Relaxed structures: Re2C

In Re2C, one C atom in 8 was replaced by N, P or S. All runs used one cell of 24 atoms, in which the atoms and the lattice relaxed.

Re2C (P63/mmc), relaxed in r2SCAN:
{"group": "P6_3/mmc", "cell": {"a": 2.846, "c": 9.844}, "sites": [["C", "2d", "1/3", "2/3", 0.75], ["Re", "4f", "1/3", "2/3", 0.1082]]}

Re2C (P63/mmc), relaxed in r2SCAN+D3(BJ):
{"group": "P6_3/mmc", "cell": {"a": 2.839, "c": 9.821}, "sites": [["C", "2d", "1/3", "2/3", 0.75], ["Re", "4f", "1/3", "2/3", 0.1082]]}

N substituting for C in Re2C (P63/mmc), 1 in 8, relaxed in r2SCAN:
{"group": "P-6m2", "cell": {"a": 5.698, "c": 9.816}, "sites": [["C", "1f", "2/3", "1/3", 0.5], ["C", "3j", 0.5003, 0.0005, 0], ["C", "3k", 0.1665, 0.3329, 0.5], ["N", "1a", 0, 0, 0], ["Re", "2g", 0, 0, 0.3581], ["Re", "2i", "2/3", "1/3", 0.1417], ["Re", "6n", 0.0011, 0.5005, 0.358], ["Re", "6n", 0.1677, 0.3354, 0.1422]]}

N substituting for C in Re2C (P63/mmc), 1 in 8, relaxed in PBE:
{"group": "P-6m2", "cell": {"a": 5.723, "c": 9.865}, "sites": [["C", "1f", "2/3", "1/3", 0.5], ["C", "3j", 0.5002, 0.0004, 0], ["C", "3k", 0.1665, 0.3329, 0.5], ["N", "1a", 0, 0, 0], ["Re", "2g", 0, 0, 0.3583], ["Re", "2i", "2/3", "1/3", 0.1416], ["Re", "6n", 0.001, 0.5005, 0.3582], ["Re", "6n", 0.1677, 0.3353, 0.1421]]}

P substituting for C in Re2C (P63/mmc), 1 in 8, relaxed in r2SCAN:
{"group": "P-6m2", "cell": {"a": 5.752, "c": 9.921}, "sites": [["C", "1f", "2/3", "1/3", 0.5], ["C", "3j", 0.0006, 0.5003, 0], ["C", "3k", 0.1663, 0.3327, 0.5], ["P", "1a", 0, 0, 0], ["Re", "2g", 0, 0, 0.3591], ["Re", "2i", "2/3", "1/3", 0.1422], ["Re", "6n", 0.1737, 0.3473, 0.1474], ["Re", "6n", 0.5007, 0.0014, 0.3604]]}

P substituting for C in Re2C (P63/mmc), 1 in 8, relaxed in PBE:
{"group": "P-6m2", "cell": {"a": 5.777, "c": 9.973}, "sites": [["C", "1f", "2/3", "1/3", 0.5], ["C", "3j", 0.0005, 0.5003, 0], ["C", "3k", 0.1663, 0.3326, 0.5], ["P", "1a", 0, 0, 0], ["Re", "2g", 0, 0, 0.3593], ["Re", "2i", "2/3", "1/3", 0.1419], ["Re", "6n", 0.1739, 0.3478, 0.1474], ["Re", "6n", 0.5007, 0.0014, 0.3606]]}

S substituting for C in Re2C (P63/mmc), 1 in 8, relaxed in r2SCAN:
{"group": "P-6m2", "cell": {"a": 5.754, "c": 9.899}, "sites": [["C", "1f", "2/3", "1/3", 0.5], ["C", "3j", 0.5001, 0.0002, 0], ["C", "3k", 0.1663, 0.3325, 0.5], ["Re", "2g", 0, 0, 0.359], ["Re", "2i", "2/3", "1/3", 0.1423], ["Re", "6n", 0.1738, 0.3477, 0.1471], ["Re", "6n", 0.5003, 0.0007, 0.3601], ["S", "1a", 0, 0, 0]]}

S substituting for C in Re2C (P63/mmc), 1 in 8, relaxed in PBE:
{"group": "P-6m2", "cell": {"a": 5.779, "c": 9.951}, "sites": [["C", "1f", "2/3", "1/3", 0.5], ["C", "3j", 0.5002, 0.0003, 0], ["C", "3k", 0.1663, 0.3325, 0.5], ["Re", "2g", 0, 0, 0.3592], ["Re", "2i", "2/3", "1/3", 0.142], ["Re", "6n", 0.174, 0.3479, 0.1471], ["Re", "6n", 0.5004, 0.0008, 0.3604], ["S", "1a", 0, 0, 0]]}

S substituting for C in Re2C (P63/mmc), 1 in 8, relaxed in r2SCAN+D3(BJ):
{"group": "P-6m2", "cell": {"a": 5.737, "c": 9.876}, "sites": [["C", "1f", "2/3", "1/3", 0.5], ["C", "3j", 0.5001, 0.0003, 0], ["C", "3k", 0.1663, 0.3325, 0.5], ["Re", "2g", 0, 0, 0.359], ["Re", "2i", "2/3", "1/3", 0.1423], ["Re", "6n", 0.1738, 0.3475, 0.1471], ["Re", "6n", 0.5004, 0.0008, 0.3601], ["S", "1a", 0, 0, 0]]}
